Monoclinic BaSr3SnS5 from first principles

BaSr3SnS5 was modelled from Sr4PbS5 (I4/m) by replacing Pb by Sn, then replacing 25% of the Sr by Ba in an ordered pattern.

VASP relaxed the cell in r2SCAN, with PBE PAW potentials (S, Sr_sv, Sn_d, Ba_sv_GW), a 520 eV cutoff, Gaussian smearing of 0.02 eV. That geometry also served for the hybrid HSE06 (VASP). A copy was also relaxed with PBEsol (GPAW).

Computing times, on virtual CPUs of a shared AMD EPYC server
Method | k-points | One run
r2SCAN (VASP) | 5×5×5 | not given
PBEsol (GPAW) | 5×5×5 | 3.6 min on 4 CPUs
HSE06 (VASP) | 3×3×3 | not given
One run is the wall time to compute the 10-atom cell from scratch, at fixed geometry with those k-points, plus any analysis of its bands, orbitals and charges, which differs between methods.

A machine-learned potential finds that this structure, once disturbed, distorts and gains at least 8 meV per atom. The formation energy's elemental references include the S8 molecule. Optical values are for the mean permittivity over polarisations, from direct transitions, broadened by 0.1 eV or more, and lack excitons, local fields and phonons. They have a k-mesh of their own (8×8×8), which can leave them a few per cent off. For HSE06 they come from the transitions of r2SCAN, all moved by the difference between the direct gaps, which can jump by a few tenths of an eV where that gap changes its k-point or its bands. The onset of absorption is not the band gap. In tests on known crystals, it was typically 23% too low in PBEsol and 8% too low in r2SCAN, but 9% too high with the hybrid HSE06.

Band gap (eV): r2SCAN gives 1.96, HSE06 gives 2.29, PBEsol gives 1.58
Formation energy (eV/atom): r2SCAN gives −2.025, PBEsol gives −1.817
Volume per atom (Å³): r2SCAN gives 28.33, PBEsol gives 27.32
Onset of strong absorption (10 per μm), in eV: r2SCAN gives 1.86, HSE06 gives 2.18, PBEsol gives 1.60

In r2SCAN the gap is nearly direct; the valence edge is mainly S p and Sn s; the conduction edge is mainly Sn p.

data_BaSr3SnS5
_symmetry_space_group_name_H-M 'Cm'
_symmetry_Int_Tables_number 8
_cell_length_a 13.608
_cell_length_b 6.093
_cell_length_c 9.621
_cell_angle_alpha 90
_cell_angle_beta 134.75
_cell_angle_gamma 90
loop_
_atom_site_label
_atom_site_fract_x
_atom_site_fract_y
_atom_site_fract_z
S1 0.5082 0 0.0078
S2 0.094 0 0.379
S3 0.8907 0 0.5882
S4 0.2988 0 0.2088
S5 0.6958 0 0.7961
Ba1 0.2 0 0.8006
Sr1 0.798 0 0.1975
Sr2 0.6016 0 0.3998
Sr3 0.3998 0 0.6037
Sn1 0.013 0 0.0186